Relaxed structures: Ta3TeI7

Sheets with different numbers of (0001) layers were taken from layered Ta3TeI7, stacked as in the bulk. Each sheet stands free in vacuum, and its atoms and in-plane lattice relaxed.

Ta3TeI7 (P63mc), relaxed in r2SCAN+D3(BJ)+SOC:
{"group": "P6_3mc", "cell": {"a": 7.627, "c": 14.062}, "sites": [["I", "2b", "1/3", "2/3", 0.8952], ["I", "6c", 0.0032, 0.5016, 0.6085], ["I", "6c", 0.1691, 0.3383, 0.3683], ["Ta", "6c", 0.1302, 0.2604, 0.9996], ["Te", "2a", 0, 0, 0.1485]]}

A sheet of Ta3TeI7 (P63mc), 1 layer, relaxed in r2SCAN+D3(BJ):
11
Lattice="7.6333 0 0 -3.8166 6.6106 0 0 0 17.0017" pbc="T T F"
I 0 2.221 6.514
I -1.893 5.5 6.514
I 1.893 5.5 6.514
I 3.817 2.204 6.917
Ta 1.492 0.862 8.387
Ta 6.141 0.862 8.387
Ta 3.817 4.887 8.387
I -1.887 3.318 9.891
I 1.887 3.318 9.891
I 0 6.586 9.891
Te 0 0 10.492

A sheet of Ta3TeI7 (P63mc), 1 layer, relaxed in rVV10:
11
Lattice="7.7046 0 0 -3.8523 6.6724 0 0 0 17.0017" pbc="T T F"
I 0 2.25 6.482
I -1.904 5.547 6.482
I 1.904 5.547 6.482
I 3.852 2.224 6.894
Ta 1.506 0.869 8.389
Ta 6.199 0.869 8.389
Ta 3.852 4.933 8.389
I -1.898 3.352 9.915
I 1.898 3.352 9.915
I 0 6.64 9.915
Te 0 0 10.536

A sheet of Ta3TeI7 (P63mc), 1 layer, relaxed in r2SCAN+D3(BJ)+SOC:
11
Lattice="7.6359 0 0 -3.8179 6.6129 0 0 0 17.0017" pbc="T T F"
I 0 2.221 6.512
I -1.895 5.502 6.512
I 1.895 5.502 6.512
I 3.818 2.204 6.918
Ta 1.491 0.861 8.389
Ta 6.145 0.861 8.389
Ta 3.818 4.891 8.389
I -1.887 3.319 9.89
I 1.887 3.319 9.89
I 0 6.588 9.89
Te 0 0 10.497

A sheet of Ta3TeI7 (P63mc), 2 layers, relaxed in r2SCAN+D3(BJ):
22
Lattice="7.6268 0 0 -3.8134 6.605 0 0 0 24.0168" pbc="T T F"
I 0 2.223 6.487
I -1.888 5.494 6.487
I 1.888 5.494 6.487
I 3.813 2.202 6.894
Ta 1.492 0.862 8.357
Ta 6.135 0.862 8.357
Ta 3.813 4.882 8.357
I -1.885 3.315 9.873
I 1.885 3.315 9.873
I 0 6.579 9.873
Te 0 0 10.449
I 1.934 1.116 13.568
I 5.693 1.116 13.568
I 3.813 4.372 13.568
I 0 4.403 13.941
Ta 0 1.721 15.425
Ta -2.323 5.745 15.425
Ta 2.323 5.745 15.425
I 3.813 0.022 16.933
I 1.926 3.292 16.933
I 5.701 3.292 16.933
Te 0 0 17.531

A sheet of Ta3TeI7 (P63mc), 2 layers, relaxed in rVV10:
22
Lattice="7.7038 0 0 -3.8519 6.6717 0 0 0 24.0168" pbc="T T F"
I 0 2.254 6.461
I -1.9 5.545 6.461
I 1.9 5.545 6.461
I 3.852 2.224 6.876
Ta 1.506 0.87 8.363
Ta 6.197 0.87 8.363
Ta 3.852 4.932 8.363
I -1.897 3.352 9.908
I 1.897 3.352 9.908
I 0 6.639 9.908
Te 0 0 10.495
I 1.964 1.134 13.532
I 5.74 1.134 13.532
I 3.852 4.404 13.532
I 0 4.448 13.903
Ta 0 1.738 15.42
Ta -2.347 5.803 15.42
Ta 2.347 5.803 15.42
I 3.852 0.028 16.951
I 1.95 3.322 16.951
I 5.754 3.322 16.951
Te 0 0 17.568

A sheet of Ta3TeI7 (P63mc), 2 layers, relaxed in r2SCAN+D3(BJ)+SOC:
22
Lattice="7.6294 0 0 -3.8147 6.6073 0 0 0 24.0168" pbc="T T F"
I 0 2.223 6.479
I -1.89 5.496 6.479
I 1.89 5.496 6.479
I 3.815 2.202 6.889
Ta 1.491 0.861 8.353
Ta 6.138 0.861 8.353
Ta 3.815 4.885 8.353
I -1.885 3.317 9.868
I 1.885 3.317 9.868
I 0 6.581 9.868
Te 0 0 10.448
I 1.934 1.117 13.571
I 5.696 1.117 13.571
I 3.815 4.374 13.571
I 0 4.405 13.947
Ta 0 1.72 15.432
Ta -2.325 5.747 15.432
Ta 2.325 5.747 15.432
I 3.815 0.022 16.938
I 1.927 3.293 16.938
I 5.703 3.293 16.938
Te 0 0 17.54
